Relaxed structures: GdRu2Si2

The amount of Au in GdRu2Si2 was varied, by putting it in place of one Ru atom in cells of 25 and 10 atoms. In each cell the atoms and the lattice relaxed.

GdRu2Si2 (I4/mmm), spin-polarized, relaxed in PBE (VASP):
{"group": "I4/mmm", "cell": {"a": 4.188, "c": 9.658}, "sites": [["Gd", "2a", 0, 0, 0], ["Ru", "4d", 0, 0.5, 0.25], ["Si", "4e", 0, 0, 0.3675]]}

Au substituting for Ru in GdRu2Si2 (I4/mmm), 10% Au, spin-polarized, relaxed in PBE (VASP):
{"group": "I-4", "cell": {"a": 9.314, "c": 9.808}, "sites": [["Au", "2b", 0, 0, 0.5], ["Gd", "2c", 0, 0.5, 0.25], ["Gd", "8g", 0.0998, 0.7981, 0.7525], ["Ru", "2a", 0, 0, 0], ["Ru", "8g", 0.0971, 0.3008, 0.9994], ["Ru", "8g", 0.0988, 0.2951, 0.5003], ["Si", "4f", 0, 0.5, 0.619], ["Si", "8g", 0.1019, 0.7998, 0.1172], ["Si", "8g", 0.1049, 0.7889, 0.3731]]}

Au substituting for Ru in GdRu2Si2 (I4/mmm), 25% Au, spin-polarized, relaxed in PBE (VASP):
10
Lattice="-2.0728 -2.0728 5.005 2.0728 2.0728 5.005 -4.1435 4.1435 0" pbc="T T T"
Gd -0.004 0.004 0
Si -2.07 1.962 1.235
Ru -2.072 -0.001 2.502
Ru -4.144 2.071 2.502
Ru 0.001 2.072 2.502
Au -2.071 4.144 2.502
Si -0.11 0.001 3.77
Gd -2.068 2.068 5.005
Si -0.001 0.11 6.24
Si -1.962 2.07 8.775
